Relaxed structures: V4Ru4Ir5

Films of V4Ru4Ir5 were cut with (100) or (101) faces. Each has the bulk's composition, and bare surfaces. Indices refer to the conventional cell of the ordered crystal (I4/m). The in-plane lattice was held at the bulk's, and all atoms relaxed.

The (100) surface of V4Ru4Ir5 (I4/m), 9.7 Å film, relaxed in r2SCAN:
26
Lattice="3.7899 0 0 0 9.6955 0 0 0 22.2907" pbc="T T F"
V 1.895 5.931 6.661
Ir 0 4.346 6.974
V 1.895 2.635 7.429
Ru 0 1.084 7.523
Ru 1.895 8.493 7.96
Ir 0 6.698 8.239
Ir 1.895 4.839 8.824
Ru 1.895 1.004 9.333
Ir 0 2.964 9.381
Ru 0 8.975 9.579
V 1.895 7.149 10.041
Ir 0 5.334 10.707
V 1.895 3.536 11.099
V 0 1.312 11.192
Ir 1.895 9.209 11.584
V 0 7.394 12.25
Ru 1.895 5.568 12.711
Ir 1.895 1.884 12.91
Ru 0 3.844 12.957
Ir 0 0.009 13.467
Ir 1.895 7.846 14.052
Ru 0 6.05 14.331
Ru 1.895 3.763 14.767
V 0 2.212 14.862
Ir 1.895 0.502 15.317
V 0 8.612 15.63

The (101) surface of V4Ru4Ir5 (I4/m), 10.5 Å film, relaxed in r2SCAN:
39
Lattice="7.1128 -0.0005 0 -0.5044 7.0949 0 0 0 23.224" pbc="T T F"
Ir 5.502 5.682 6.747
Ru 2.817 2.24 6.883
Ir 0.72 6.921 7.091
V 5.358 3.33 7.368
V 3.747 0.065 7.574
Ru 0.98 4.251 7.826
Ir 6.112 0.967 8.004
Ru 3.5 4.681 8.274
V 1.43 1.79 8.564
V 6.257 5.632 8.927
Ir 3.993 2.25 9.201
Ru 1.592 6.175 9.448
Ir 6.506 3.102 9.62
Ir 4.157 6.824 10.006
Ru 1.953 3.718 10.236
Ir 0.084 0.567 10.564
V 4.447 4.297 10.758
V 2.643 1.084 11.125
Ru 0.026 5.131 11.376
Ir 5.097 1.877 11.612
Ru 2.551 5.719 11.848
V 0.438 2.671 12.099
V 5.242 6.552 12.466
Ir 2.997 3.188 12.66
Ru 1.128 0.037 12.988
Ir 5.532 4.025 13.218
Ir 3.688 0.653 13.604
Ru 0.985 4.675 13.776
Ir 6.201 1.504 14.023
V 3.433 5.217 14.297
V 1.651 1.965 14.66
Ru 6.19 6.168 14.95
Ir 4.082 2.788 15.22
Ru 1.597 6.599 15.398
V 6.447 3.69 15.65
V 4.836 0.425 15.856
Ir 1.857 3.929 16.133
Ru 0.264 1.515 16.341
Ir 4.188 5.168 16.477

The (101) surface of V4Ru4Ir5 (I4/m), 10.5 Å film, relaxed in PBEsol:
39
Lattice="7.0828 0.0001 0 -0.5017 7.065 0 0 0 23.224" pbc="T T F"
Ir 5.363 5.756 6.709
Ru 2.76 2.259 6.943
Ir 0.656 6.852 7.12
V 5.388 3.408 7.407
V 3.699 0.087 7.588
Ru 0.967 4.226 7.854
Ir 6.086 0.974 8.036
Ru 3.517 4.682 8.333
V 1.425 1.744 8.615
V 6.204 5.618 8.904
Ir 4.002 2.268 9.204
Ru 1.584 6.161 9.461
Ir 6.505 3.08 9.652
Ir 4.114 6.817 10.006
Ru 1.964 3.709 10.235
Ir 0.065 0.54 10.576
V 4.455 4.289 10.772
V 2.628 1.102 11.119
Ru 0.027 5.101 11.369
Ir 5.076 1.87 11.612
Ru 2.54 5.704 11.855
V 0.441 2.638 12.105
V 5.194 6.515 12.452
Ir 3.004 3.2 12.648
Ru 1.105 0.03 12.989
Ir 5.535 3.987 13.218
Ir 3.646 0.659 13.572
Ru 0.983 4.643 13.763
Ir 6.149 1.471 14.02
V 3.445 5.187 14.32
V 1.643 1.995 14.609
Ru 6.133 6.122 14.891
Ir 4.066 2.765 15.188
Ru 1.6 6.578 15.37
V 6.452 3.652 15.636
V 4.763 0.331 15.817
Ir 1.911 3.953 16.104
Ru 0.309 1.481 16.281
Ir 4.287 5.048 16.515
